Computed properties of Co10SiGe (Imm2)

This crystal was modelled from Ni5Si (P-62m) by replacing Ni by Co, then replacing 50% of the Si by Ge in an ordered pattern.

Method
The DFT code relaxed the cell in r2SCAN, with the DFT code's soft PAW datasets, plane waves to 500 eV, Gaussian smearing of 0.1 eV. A copy was also relaxed with PBEsol and the machine-learned potential MACE-MPA-0.

Computing times, on virtual CPUs of a shared AMD EPYC server
Method | k-points | One run
r2SCAN | 8×8×8 | 4.1 min on 2 CPUs
PBEsol | 8×8×8 | 2.5 min on 2 CPUs
r2SCAN (second run) | 8×8×8 | 2.2 min on 2 CPUs
HISS | 8×8×8 | 6.7 min on 16 CPUs
MACE-MPA-0 | n/a | under 1 s on 1 CPU
PBEsol+DMFT (w2dynamics) | 10×10×10 | not given
One run is the wall time to compute the 12-atom cell from scratch, at fixed geometry with those k-points, plus any analysis of its bands, orbitals and charges, which differs between methods. DMFT's k-points and times are for primitive cells, which can have fewer atoms, and one run covers its bands and all the iterations of its loop.

r2SCAN tends to overstate a metal's moments. Bulk Co10SiGe was computed with parallel spins. At its relaxed geometry under PBEsol, one antiparallel start ends about 60 meV per magnetic atom higher, and no other order was tried. That test may not hold for r2SCAN, which finds much larger moments. A review of the runs doubts the volume per atom from HISS and HSE06, as this method may have relaxed the cell to another structure than the given one.

Properties
Method | Formation energy (eV/atom) | Spin moment per atom (μB) | Volume per atom (Å³) | Bulk modulus (GPa)
r2SCAN | −0.060 | 1.40 | 10.92 | n/a
PBEsol | −0.139 | 1.07 | 10.53 | 227
MACE-MPA-0 | −0.101 | n/a | 10.97 | 196

It has no band gap in r2SCAN, and the states at the Fermi level are mainly Co d. The hybrid HSE06 in a DFT program has no result, as it relaxes the crystal to another structure. Dynamical mean-field theory (PBEsol+DMFT in w2dynamics; U = 7.3 eV and J = 0.88 eV on Co d) describes the paramagnet at 600 K. Such results depend on U and J. The paramagnet is a Fermi liquid. It has a mass enhancement of 2.0 and no large unscreened d moment.

Stability
At 0 K, r2SCAN finds no imaginary vibration at the zone centre.

Structure
The crystal is orthorhombic (Imm2). Its primitive cell in extended XYZ format, in Å:
12
Lattice="4.3026 0 0 -2.1513 3.7267 4.0851 -2.1513 -3.7267 4.0851" pbc="T T T"
Ge 0.006 0 0
Si -0.006 0 4.085
Co 2.142 -1.222 4.085
Co 0.009 2.459 4.085
Co 0.009 -2.459 4.085
Co 2.142 1.222 4.085
Co 1.417 0 2.061
Co -2.886 0 6.109
Co -0.708 -1.227 6.102
Co -0.708 -1.227 2.069
Co -0.708 1.227 2.069
Co -0.708 1.227 6.102